Relaxed structures: In2GaBAs4

One point defect at a time was put into In2GaBAs4: Ga-on-B antisite; As-on-In antisite; O interstitial. The perfect cell has 32 atoms. Its lattice was held, and the atoms relaxed.

In2GaBAs4 (Pmm2), relaxed in r2SCAN+D3(BJ):
{"group": "Pmm2", "cell": {"a": 3.946, "b": 7.914, "c": 5.784}, "sites": [["As", "1c", 0.5, 0, 0.1789], ["As", "1d", 0.5, 0.5, 0.2509], ["As", "2g", 0, 0.2239, 0.7891], ["B", "1a", 0, 0, 0.9867], ["Ga", "1b", 0, 0.5, 0.0074], ["In", "2h", 0.5, 0.23, 0.499]]}

A neutral Ga-on-B antisite in In2GaBAs4 (Pmm2), 32-atom cell, relaxed in r2SCAN:
{"group": "Fmm2", "cell": {"a": 15.867, "b": 15.907, "c": 11.613}, "sites": [["As", "8c", 0, 0.1089, 0.6089], ["As", "8c", 0, 0.1284, 0.1159], ["As", "8d", 0.121, 0, 0.4098], ["As", "8d", 0.1425, 0, 0.9011], ["As", "16e", 0.1253, 0.25, 0.3773], ["As", "16e", 0.25, 0.1121, 0.1028], ["B", "4a", 0, 0, 0.507], ["B", "8d", 0.2425, 0, 0.5031], ["Ga", "4a", 0, 0, 0.0028], ["Ga", "8b", 0.25, 0.25, 0.4968], ["Ga", "8c", 0, 0.2425, 0.4979], ["In", "16e", 0.1276, 0.1167, 0.252], ["In", "16e", 0.1278, 0.1176, 0.7487]]}

A neutral Ga-on-B antisite in In2GaBAs4 (Pmm2), 32-atom cell, relaxed in PBEsol:
{"group": "Fmm2", "cell": {"a": 15.778, "b": 15.868, "c": 11.571}, "sites": [["As", "8c", 0, 0.1081, 0.6091], ["As", "8c", 0, 0.1287, 0.1155], ["As", "8d", 0.1205, 0, 0.411], ["As", "8d", 0.1436, 0, 0.9024], ["As", "16e", 0.1253, 0.2497, 0.3764], ["As", "16e", 0.2499, 0.1116, 0.602], ["B", "4a", 0, 0, 0.5067], ["B", "8d", 0.2415, 0, 0.503], ["Ga", "4a", 0, 0, 0.0028], ["Ga", "8b", 0.25, 0.25, 0.497], ["Ga", "8c", 0, 0.2417, 0.4981], ["In", "16e", 0.1278, 0.1159, 0.252], ["In", "16e", 0.128, 0.1171, 0.7492]]}

A neutral Ga-on-B antisite in In2GaBAs4 (Pmm2), 32-atom cell, relaxed in r2SCAN+D3(BJ):
{"group": "Fmm2", "cell": {"a": 15.782, "b": 15.828, "c": 11.569}, "sites": [["As", "8c", 0, 0.1089, 0.6088], ["As", "8c", 0, 0.1284, 0.1156], ["As", "8d", 0.1209, 0, 0.4098], ["As", "8d", 0.1425, 0, 0.9012], ["As", "16e", 0.1253, 0.2499, 0.3774], ["As", "16e", 0.25, 0.1121, 0.6027], ["B", "4a", 0, 0, 0.5067], ["B", "8d", 0.2423, 0, 0.503], ["Ga", "4a", 0, 0, 0.0024], ["Ga", "8b", 0.25, 0.25, 0.4972], ["Ga", "8c", 0, 0.2424, 0.4981], ["In", "16e", 0.1276, 0.1166, 0.2519], ["In", "16e", 0.1277, 0.1177, 0.7488]]}

A neutral As-on-In antisite in In2GaBAs4 (Pmm2), 32-atom cell, relaxed in r2SCAN:
32
Lattice="-7.9336 0 -5.8066 7.9336 0 -5.8066 0 -7.9537 -5.8066" pbc="T T T"
B -0.025 -7.95 -17.318
In -1.992 -6.129 -14.506
In 1.983 -6.058 -14.52
As 1.983 -7.922 -12.679
Ga -0.013 -3.957 -11.63
B -3.942 -7.95 -11.511
B 0.042 -7.945 -11.548
B 3.925 -7.945 -11.548
As -3.958 -6.164 -10.387
As 0.011 -6.183 -10.387
As 3.956 -6.183 -10.387
As -0.036 -1.767 -10.352
In 1.983 -6.214 -8.685
In -1.975 -6.129 -8.7
In -2.066 -1.818 -8.708
In 1.983 -1.834 -8.704
As -1.997 -3.972 -7.27
As 1.983 -4.016 -7.303
As 5.964 -3.972 -7.27
As -5.95 -3.908 -7.235
As -5.95 -0.067 -6.781
As -1.999 -0.001 -6.832
As 5.966 -0.001 -6.832
Ga 0.008 -4.002 -5.891
Ga 3.959 -4.002 -5.891
Ga -3.954 -3.957 -5.824
As -0.009 -6.164 -4.58
As 0.064 -1.791 -4.64
As 3.902 -1.791 -4.64
As -3.931 -1.767 -4.545
In -1.9 -1.818 -2.902
As 1.983 -1.834 -2.905

A neutral As-on-In antisite in In2GaBAs4 (Pmm2), 32-atom cell, relaxed in PBEsol:
32
Lattice="-7.8888 0 -5.7857 7.8888 0 -5.7857 0 -7.9339 -5.7857" pbc="T T T"
In 1.972 -6.054 -14.468
In -1.979 -6.127 -14.449
As 1.972 -7.899 -12.614
Ga -0.01 -3.946 -11.589
B 0.041 -7.922 -11.509
B 3.903 -7.922 -11.509
B -0.031 0.001 -11.474
As -3.935 -6.16 -10.357
As 0.012 -6.172 -10.354
As 3.932 -6.172 -10.354
As -0.037 -1.756 -10.32
In -1.965 -6.127 -8.664
In -2.055 -1.802 -8.673
In 1.972 -1.815 -8.67
In 1.972 -6.213 -8.648
As -1.986 -3.962 -7.254
As 1.972 -4.006 -7.29
As 5.93 -3.962 -7.254
As -5.917 -3.888 -7.236
As -1.976 -0.005 -6.784
As 5.921 -0.005 -6.784
As -5.917 -0.073 -6.739
Ga 0.009 -3.996 -5.866
Ga 3.935 -3.996 -5.866
Ga -3.935 -3.946 -5.804
B -3.913 0.001 -5.689
As -0.009 -6.16 -4.571
As 0.069 -1.778 -4.623
As 3.875 -1.778 -4.623
As -3.907 -1.756 -4.535
In -1.889 -1.802 -2.887
As 1.972 -1.809 -2.901

A neutral As-on-In antisite in In2GaBAs4 (Pmm2), 32-atom cell, relaxed in r2SCAN+D3(BJ):
32
Lattice="-7.8912 0 -5.7844 7.8912 0 -5.7844 0 -7.914 -5.7844" pbc="T T T"
B -0.024 -7.911 -17.252
In -1.982 -6.097 -14.451
In 1.973 -6.022 -14.464
As 1.973 -7.881 -12.634
Ga -0.012 -3.937 -11.581
B -3.921 -7.911 -11.468
B 0.041 -7.906 -11.509
B 3.905 -7.906 -11.509
As 0.013 -6.151 -10.349
As 3.933 -6.151 -10.349
As -3.936 -6.131 -10.347
As -0.038 -1.76 -10.311
In -1.964 -6.097 -8.666
In -2.061 -1.81 -8.676
In 1.973 -1.826 -8.671
In 1.973 -6.188 -8.648
As 1.973 -3.998 -7.276
As -1.988 -3.952 -7.24
As 5.934 -3.952 -7.24
As -5.918 -3.882 -7.208
As -5.918 -0.07 -6.75
As -1.99 -0.001 -6.806
As 5.936 -0.001 -6.806
Ga 0.007 -3.984 -5.866
Ga 3.938 -3.984 -5.866
Ga -3.934 -3.937 -5.796
As -0.009 -6.131 -4.563
As 0.067 -1.786 -4.627
As 3.879 -1.786 -4.627
As -3.908 -1.76 -4.526
In -1.885 -1.81 -2.891
As 1.973 -1.821 -2.896

A neutral O interstitial in In2GaBAs4 (Pmm2), 32-atom cell, relaxed in r2SCAN:
33
Lattice="-7.9336 0 -5.8066 7.9336 0 -5.8066 0 -7.9537 -5.8066" pbc="T T T"
In 1.967 -6.036 -14.525
In -1.913 -6.218 -14.349
As 2.037 -3.951 -13.005
As 2.172 -7.894 -12.661
As 5.882 -7.932 -12.649
Ga -0.009 -3.94 -11.695
B 0.278 -7.942 -11.648
B 7.753 -7.867 -11.572
Ga 4.04 -4.248 -11.633
B -4.792 -7.776 -11.519
As -4.04 -6.139 -10.478
As 0.008 -6.147 -10.489
As 0.055 -1.737 -10.457
As 4.043 -6.309 -10.283
As 4.024 -2.299 -10.094
In -1.992 -6.177 -8.808
In 1.929 -5.91 -8.82
In -1.825 -1.784 -8.655
In 1.913 -1.823 -8.623
As -1.989 -4.025 -7.33
As 5.922 -3.953 -7.275
As 1.944 -3.933 -7.182
As 1.527 -7.734 -7.025
As -1.604 -0.071 -6.736
Ga -0.06 -4 -5.831
Ga 3.952 -3.892 -5.822
B 4.014 -0.055 -5.715
O -4.437 -1.084 -5.572
As 0.159 -1.773 -4.621
As -0.068 -6.134 -4.546
As 4.055 -1.773 -4.491
In -1.764 -1.787 -2.893
In 2.048 -1.8 -2.824

A neutral O interstitial in In2GaBAs4 (Pmm2), 32-atom cell, relaxed in PBEsol:
33
Lattice="-7.8888 0 -5.7857 7.8888 0 -5.7857 0 -7.9339 -5.7857" pbc="T T T"
In 1.972 -6.018 -14.489
In -1.908 -6.231 -14.262
As 2.168 -7.861 -12.613
As 5.842 -7.916 -12.585
Ga -0.026 -3.928 -11.666
B 0.297 -7.924 -11.605
Ga 4.023 -4.251 -11.585
B -4.777 -7.761 -11.485
B 7.698 -7.844 -11.524
As -3.996 -6.139 -10.463
As 0.003 -6.141 -10.468
As 0.065 -1.723 -10.43
As 7.807 -6.13 -10.302
As 4.031 -6.311 -10.241
As 4.017 -2.3 -10.054
In -1.976 -6.18 -8.773
In 1.917 -5.876 -8.802
In -5.847 -1.779 -8.577
In -1.798 -1.759 -8.619
In 1.911 -1.807 -8.59
As -1.984 -4.015 -7.328
As 5.871 -3.934 -7.279
As -5.862 -3.942 -7.175
As 1.924 -3.916 -7.153
As 1.497 -7.688 -7
As -1.61 -0.092 -6.65
Ga -0.08 -3.999 -5.806
Ga 3.928 -3.876 -5.794
B 3.988 -0.062 -5.694
O -4.447 -1.103 -5.574
As 0.186 -1.765 -4.62
As 4.037 -1.761 -4.466
In -1.73 -1.755 -2.893

A neutral O interstitial in In2GaBAs4 (Pmm2), 32-atom cell, relaxed in r2SCAN+D3(BJ):
33
Lattice="-7.8912 0 -5.7844 7.8912 0 -5.7844 0 -7.914 -5.7844" pbc="T T T"
In 1.959 -6.002 -14.473
In -1.907 -6.193 -14.283
As 2.027 -3.93 -12.951
As 2.161 -7.85 -12.615
As 5.847 -7.894 -12.599
Ga -0.015 -3.918 -11.65
B 0.279 -7.903 -11.603
Ga 4.021 -4.232 -11.585
B 7.708 -7.826 -11.527
B -4.768 -7.739 -11.485
As 0.005 -6.114 -10.452
As -4.013 -6.116 -10.443
As 0.06 -1.728 -10.419
As 4.024 -6.282 -10.242
As 4.009 -2.289 -10.06
In -1.98 -6.149 -8.773
In 1.919 -5.868 -8.791
In -1.812 -1.773 -8.622
In 1.909 -1.811 -8.591
As -1.979 -4.006 -7.305
As 5.886 -3.929 -7.252
As 1.932 -3.909 -7.149
As 1.512 -7.686 -7.005
As -1.607 -0.079 -6.697
Ga -0.064 -3.979 -5.803
Ga 3.932 -3.875 -5.795
B 3.99 -0.059 -5.694
O -4.422 -1.091 -5.567
As 0.168 -1.766 -4.604
As -0.073 -6.102 -4.523
As 4.035 -1.768 -4.472
In -1.748 -1.771 -2.886
In 2.044 -1.788 -2.805
